Crystal record: La8Ni2V2O17 (C2)

The starting structure is that of La8Ni4O17 (C2), with the Ni on one of its sites replaced by V.

Method
VASP relaxed the atoms and the lattice in PBE+U, with PBE PAW potentials (O, V_pv, Ni_pv, La), a 520 eV cutoff, Gaussian smearing of 0.05 eV, U = 3.25 eV on V d, U = 6.2 eV on Ni d and 3×3×4 k-points along the computed cell's own vectors. r2SCAN was run once at that geometry, with no U, from the same starting spins. The spins are collinear and spin–orbit coupling is left out, so no moment has an orbital part. An atom's moment is the part within a sphere round it, so the atoms' moments needn't add up to the cell's. In a test, such moments on V to Ni lay typically 0.2 to 0.4 μB from measured ordered moments. In a test, a search of spin orders like the one below ended with antiparallel spins for three in four known antiferromagnets, and with parallel ones for seven in eight ferromagnets.

Computing times, on virtual CPUs of a shared server
Method | k-points | Work | Runs | Total CPU time
PBE+U (VASP) | 3×3×4 | 1 cell of 29 atoms, relaxed | 4 | 8.3 h
r2SCAN (VASP) | 3×3×4 | 1 cell of 29 atoms, fixed geometry | 1 | 2.9 h
A total includes any relaxation, mostly from another method's geometry, and further runs for band edges, spin states, other properties or references, whose cells and meshes can differ.

The PBE+U formation energy is against the pure elements, each relaxed by the same method but with no U on V or Ni. It includes the fitted corrections of Wang et al. (2021) that the Materials Project uses: −0.687 eV for each O, −1.700 eV for each V and −2.541 eV for each Ni. In a test on known compounds, such values lay typically 0.05 eV per atom from measured enthalpies, and over 0.18 in one case of ten. It doesn't show whether the crystal is stable against other compounds.

Structure
The crystal is monoclinic (C2). Its 29-atom cell in JSON:
{"lattice_angstrom": [[5.656, -5.6027, 0.0432], [5.656, 5.6027, 0.0432], [-2.8117, 0.0, 6.2711]], "species": ["O", "O", "O", "O", "O", "O", "O", "O", "O", "O", "O", "O", "O", "O", "O", "O", "O", "V", "V", "Ni", "Ni", "La", "La", "La", "La", "La", "La", "La", "La"], "fractional": [[0.2482, 0.9841, 0.9697], [0.0917, 0.5232, 0.3261], [0.5784, 0.5749, 0.3473], [0.9221, 0.4504, 0.6498], [0.5043, 0.7478, 0.0054], [0.7684, 0.0119, 0.071], [0.1264, 0.8736, 0.5], [0.7628, 0.4978, 0.0121], [0.9881, 0.2316, 0.929], [0.1083, 0.1548, 0.3425], [0.8452, 0.8917, 0.6575], [0.4768, 0.9083, 0.6739], [0.0159, 0.7518, 0.0303], [0.5022, 0.2372, 0.9879], [0.2522, 0.4957, 0.9946], [0.4251, 0.4216, 0.6527], [0.5496, 0.0779, 0.3502], [0.5091, 0.9943, 0.0129], [0.0057, 0.4909, 0.9871], [0.0009, 0.9991, 0.0], [0.5054, 0.4946, 0.0], [0.3236, 0.8152, 0.2881], [0.1848, 0.6764, 0.7119], [0.8471, 0.3257, 0.2824], [0.3289, 0.3198, 0.2837], [0.1951, 0.1666, 0.7086], [0.6743, 0.1529, 0.7176], [0.6802, 0.6711, 0.7163], [0.8334, 0.8049, 0.2914]]}

Spin moments in μB, in the same order of atoms:
PBE+U: 0.03 0.00 0.04 0.00 0.03 0.02 0.00 0.02 0.02 0.03 0.03 0.00 0.03 0.02 0.03 0.04 0.00 1.87 1.87 1.77 1.76 0.01 0.01 0.01 0.01 0.01 0.01 0.01 0.01
r2SCAN: 0.05 0.01 0.06 0.00 0.05 0.04 0.00 0.04 0.04 0.06 0.06 0.01 0.05 0.04 0.05 0.06 0.00 1.81 1.81 1.65 1.64 0.01 0.01 0.01 0.02 0.01 0.01 0.02 0.01

Results
Net spin moment of the 29-atom cell: PBE+U gives 8.00 μB, r2SCAN gives 8.01 μB
Formation energy: PBE+U gives −3.245 eV/atom
Volume: PBE+U gives 13.75 Å³ per atom

In PBE+U the state given has parallel spins, and a gap at the computed k-points. Its spins started with sizes of 3 μB on V and 3 μB on Ni. The crystal was first relaxed from a start with parallel spins, and two other patterns of signs were then tried at that geometry. The first state is the one given. The nearest other had antiparallel spins that don't cancel, with a net moment of 4.00 μB for this cell, and lay 11 meV per atom of Ni or V above it. An order that wasn't tried may lie lower. The relaxation kept the symmetry of the atoms and their starting spins. Any distortions of under 0.02 Å were then averaged out.